CSi2O6 (C222)

This crystal was modelled from GeSi2O6 (C222; itself made from SiO2 by substitution) by replacing Ge by C.

Structure relaxed by PBEsol in a DFT program. Also run on that structure: the hybrid HSEsol. Relaxed separately: the machine-learned potential SevenNet-l3i5 and r2SCAN.

Computing times, on virtual CPUs of a shared Intel Xeon (Granite Rapids) server
Method | k-points | One run
PBEsol | 6×6×5 | 40 s on 1 CPU
r2SCAN | 6×6×5 | 37 s on 1 CPU
HSEsol | 4×4×3 | 80 s on 1 CPU
SevenNet-l3i5 | n/a | under 1 s on 1 CPU
One run is the wall time to compute the 9-atom cell from scratch, at fixed geometry with those k-points, plus any analysis of its bands, orbitals and charges, which differs between methods.

A machine-learned potential finds that this structure, once disturbed, distorts and gains at least 52 meV per atom. The formation energy's elemental references include diamond-cubic C.

{"space_group": "C222 (No. 21)", "abc_angstrom": [4.891, 8.127, 5.252], "angles": [90, 90, 90], "sites": [["O", "8l", 0.3278, 0.0925, 0.6494], ["O", "4g", 0, 0.1912, 0], ["Si", "4k", 0.25, 0.75, 0.178], ["C", "2c", 0, 0.5, 0.5]]}

Si has 4 O at 1.61 Å; C has 4 O at 1.38 Å.

Property | PBEsol | HSEsol | SevenNet-l3i5 | r2SCAN
Band gap (eV) | 5.89 | 7.77 | n/a | 6.68
Formation energy (eV/atom) | −2.147 | n/a | −2.085 | −2.237
Volume per atom (Å³) | 11.60 | n/a | 11.83 | 11.49
Harmonic-mean electron mass (m_e) | 0.546 | n/a | n/a | n/a
Highest TO phonon at Γ (cm⁻¹) | 1259 | n/a | 1220 | n/a

In PBEsol the gap is indirect; the valence edge is mainly O p; the conduction edge is mainly Si s and O s.

At 0 K, PBEsol finds it unstable, with imaginary vibration at the zone centre (down to 150i cm⁻¹).